Relaxed structures: MgZn3O4

In MgZn3O4, one Zn atom in 12 (site 2 of 2) was replaced by Al, Ga or In. All runs used one cell of 32 atoms, in which the atoms and the lattice relaxed.

MgZn3O4 (I-42m), relaxed in PBE+D3 (SIESTA):
{"group": "I-42m", "cell": {"a": 4.599, "c": 9.183}, "sites": [["Mg", "2a", 0, 0, 0], ["O", "8i", 0.2494, 0.2494, 0.8754], ["Zn", "2b", 0, 0, 0.5], ["Zn", "4d", 0, 0.5, 0.25]]}

Al substituting for Zn (site 2 of 2) in MgZn3O4 (I-42m), 1 in 12, relaxed in PBE (VASP):
{"group": "I-4", "cell": {"a": 6.538, "c": 18.425}, "sites": [["Al", "2d", 0, 0.5, 0.75], ["Mg", "8g", 0.2479, 0.2509, 0.8745], ["O", "8g", 0.0014, 0.2455, 0.4341], ["O", "8g", 0.0028, 0.7511, 0.1874], ["O", "8g", 0.0034, 0.2529, 0.9376], ["O", "8g", 0.0046, 0.7267, 0.6932], ["Zn", "2a", 0, 0, 0], ["Zn", "2b", 0, 0, 0.5], ["Zn", "2c", 0, 0.5, 0.25], ["Zn", "4e", 0, 0, 0.249], ["Zn", "4f", 0, 0.5, 0.0027], ["Zn", "8g", 0.2461, 0.7519, 0.8753]]}

Al substituting for Zn (site 2 of 2) in MgZn3O4 (I-42m), 1 in 12, relaxed in PBE+D3 (SIESTA):
{"group": "I-4", "cell": {"a": 6.502, "c": 18.425}, "sites": [["Al", "2d", 0, 0.5, 0.75], ["Mg", "8g", 0.2494, 0.25, 0.8749], ["O", "8g", 0.0006, 0.7505, 0.1874], ["O", "8g", 0.0017, 0.7546, 0.4347], ["O", "8g", 0.0031, 0.253, 0.9382], ["O", "8g", 0.0037, 0.7293, 0.6928], ["Zn", "2a", 0, 0, 0], ["Zn", "2b", 0, 0, 0.5], ["Zn", "2c", 0, 0.5, 0.25], ["Zn", "4e", 0, 0, 0.2486], ["Zn", "4f", 0, 0.5, 0.0028], ["Zn", "8g", 0.2442, 0.7508, 0.8753]]}

Ga substituting for Zn (site 2 of 2) in MgZn3O4 (I-42m), 1 in 12, relaxed in PBE (VASP):
{"group": "I-4", "cell": {"a": 6.552, "c": 18.512}, "sites": [["Ga", "2d", 0, 0.5, 0.75], ["Mg", "8g", 0.2489, 0.7504, 0.1245], ["O", "8g", 0.0016, 0.2477, 0.4358], ["O", "8g", 0.0028, 0.7502, 0.1869], ["O", "8g", 0.0031, 0.2514, 0.9373], ["O", "8g", 0.0036, 0.7381, 0.69], ["Zn", "2a", 0, 0, 0], ["Zn", "2b", 0, 0, 0.5], ["Zn", "2c", 0, 0.5, 0.25], ["Zn", "4e", 0, 0, 0.2483], ["Zn", "4f", 0, 0.5, 0.001], ["Zn", "8g", 0.2467, 0.2483, 0.1241]]}

Ga substituting for Zn (site 2 of 2) in MgZn3O4 (I-42m), 1 in 12, relaxed in PBE+D3 (SIESTA):
{"group": "I-4", "cell": {"a": 6.522, "c": 18.475}, "sites": [["Ga", "2d", 0, 0.5, 0.75], ["Mg", "8g", 0.2476, 0.7492, 0.1242], ["O", "8g", 0.0004, 0.7498, 0.1872], ["O", "8g", 0.0007, 0.7518, 0.4366], ["O", "8g", 0.0022, 0.2509, 0.9377], ["O", "8g", 0.0025, 0.7407, 0.6895], ["Zn", "2a", 0, 0, 0], ["Zn", "2b", 0, 0, 0.5], ["Zn", "2c", 0, 0.5, 0.25], ["Zn", "4e", 0, 0, 0.2482], ["Zn", "4f", 0, 0.5, 0.0006], ["Zn", "8g", 0.2474, 0.2478, 0.1238]]}

In substituting for Zn (site 2 of 2) in MgZn3O4 (I-42m), 1 in 12, relaxed in PBE (VASP):
{"group": "I-4", "cell": {"a": 6.592, "c": 18.636}, "sites": [["In", "2d", 0, 0.5, 0.75], ["Mg", "8g", 0.2446, 0.7451, 0.1224], ["O", "8g", 0.0007, 0.2526, 0.4391], ["O", "8g", 0.0025, 0.7493, 0.1867], ["O", "8g", 0.0033, 0.2481, 0.9365], ["O", "8g", 0.0035, 0.7605, 0.683], ["Zn", "2a", 0, 0, 0], ["Zn", "2b", 0, 0, 0.5], ["Zn", "2c", 0, 0.5, 0.25], ["Zn", "4e", 0, 0, 0.2483], ["Zn", "4f", 0, 0.5, 0.5025], ["Zn", "8g", 0.2441, 0.252, 0.1223]]}

In substituting for Zn (site 2 of 2) in MgZn3O4 (I-42m), 1 in 12, relaxed in PBE+D3 (SIESTA):
{"group": "I-4", "cell": {"a": 6.575, "c": 18.537}, "sites": [["In", "2d", 0, 0.5, 0.75], ["Mg", "8g", 0.2432, 0.7439, 0.1219], ["O", "8g", 0.0007, 0.749, 0.187], ["O", "8g", 0.001, 0.7462, 0.4404], ["O", "8g", 0.002, 0.7633, 0.6822], ["O", "8g", 0.002, 0.247, 0.9366], ["Zn", "2a", 0, 0, 0], ["Zn", "2b", 0, 0, 0.5], ["Zn", "2c", 0, 0.5, 0.25], ["Zn", "4e", 0, 0, 0.2482], ["Zn", "4f", 0, 0.5, 0.5037], ["Zn", "8g", 0.2433, 0.253, 0.1218]]}
